Relaxed structures: Ga3AsSb2

In Ga3AsSb2, one Ga atom in 12 (site 3 of 6) was replaced by Ti, Ge or Sn. All runs used one cell of 24 atoms, in which the atoms and the lattice relaxed.

Ga3AsSb2 (Pm), relaxed in PBEsol (GPAW):
{"group": "Pm", "cell": {"a": 7.329, "b": 4.226, "c": 10.328, "beta": 90.04}, "sites": [["As", "1a", 0.83, 0, 0.4088], ["As", "1b", 0.6697, 0.5, 0.0889], ["Ga", "1a", 0.1536, 0, 0.3378], ["Ga", "1a", 0.5152, 0, 0.0123], ["Ga", "1a", 0.8315, 0, 0.6484], ["Ga", "1b", 0.3346, 0.5, 0.6727], ["Ga", "1b", 0.6779, 0.5, 0.3293], ["Ga", "1b", 0.985, 0.5, 0.0001], ["Sb", "1a", 0.1651, 0, 0.0833], ["Sb", "1a", 0.5078, 0, 0.7561], ["Sb", "1b", 0.3359, 0.5, 0.4182], ["Sb", "1b", 0.9936, 0.5, 0.7441]]}

Ti substituting for Ga (site 3 of 6) in Ga3AsSb2 (Pm), 1 in 12, spin-polarized, relaxed in PBEsol (GPAW):
24
Lattice="-7.3308 4.2366 -0.0032 7.3308 4.2366 0.0032 -0.0045 -4.2366 -10.3789" pbc="T T T"
Ga 0.104 0 -10.372
Ga -3.79 2.115 -10.194
Ga 3.541 2.121 -10.191
Sb -1.206 -2.124 -9.521
As -4.943 0 -9.469
Sb -1.206 2.124 -9.521
As 2.409 0 -9.439
Ga 2.356 0 -6.952
Ga 2.306 4.237 -6.99
Ga -1.117 -2.15 -6.89
Ga -1.117 2.15 -6.89
Sb -2.487 0 -6.182
As -6.086 2.121 -6.123
As 1.245 2.116 -6.12
Sb -2.472 4.237 -6.016
Ga -6.071 2.107 -3.638
Ga 1.26 2.13 -3.635
Ti -2.455 0 -3.529
Ga -2.465 4.237 -3.373
Sb 0.05 0 -2.663
Sb 0.05 4.237 -2.645
Sb -3.695 2.09 -2.474
Sb 3.636 2.147 -2.471
Ga -7.235 4.237 -0.019

Ge substituting for Ga (site 3 of 6) in Ga3AsSb2 (Pm), 1 in 12, relaxed in PBEsol (GPAW):
24
Lattice="-7.3512 4.2515 -0.009 7.3512 4.2515 0.009 -0.0128 -4.2515 -10.3417" pbc="T T T"
Ga -7.263 0 -10.309
Ga 0.096 0 -10.33
Ga 3.552 -2.119 -10.168
Ga 3.552 2.119 -10.168
Sb -1.224 -2.117 -9.483
Sb -1.224 2.117 -9.483
As -4.928 0 -9.443
As 2.413 0 -9.431
Ga 2.351 0 -6.943
Ga 2.34 4.251 -6.94
Ga -1.129 -2.137 -6.845
Ga -1.129 2.137 -6.845
Sb -2.477 0 -6.054
As -6.104 2.129 -6.139
As 1.247 2.123 -6.13
Sb -2.486 4.251 -6.044
Ga -6.127 2.105 -3.669
Ga 1.224 2.146 -3.66
Ga -2.448 4.251 -3.42
Ge 4.89 4.251 -3.377
Sb 0.09 0 -2.622
Sb 0.043 4.251 -2.638
Sb 3.599 2.094 -2.498
Sb -3.753 2.158 -2.507

Sn substituting for Ga (site 3 of 6) in Ga3AsSb2 (Pm), 1 in 12, relaxed in PBEsol (GPAW):
24
Lattice="-7.3919 4.2742 -0.0057 7.3919 4.2742 0.0057 -0.0081 -4.2742 -10.4116" pbc="T T T"
Ga -7.285 0 -10.373
Ga 0.105 0 -10.388
Ga -3.821 2.139 -10.207
Ga 3.571 2.136 -10.202
Sb -1.219 -2.136 -9.561
Sb -1.219 2.136 -9.561
As -4.959 0 -9.479
As 2.428 0 -9.481
Ga 2.365 0 -6.985
Ga 2.33 4.274 -6.987
Ga -1.12 -2.173 -6.92
Ga -1.12 2.173 -6.92
Sb -2.481 0 -6.24
As -6.137 2.143 -6.172
As 1.255 2.132 -6.166
Sb -2.497 4.274 -6.085
Ga -6.162 2.105 -3.695
Ga 1.23 2.17 -3.689
Ga -2.449 4.274 -3.449
Sn 4.909 4.274 -3.428
Sb 0.177 0 -2.619
Sb 0.046 4.274 -2.641
Sb 3.573 2.026 -2.469
Sb -3.819 2.248 -2.475
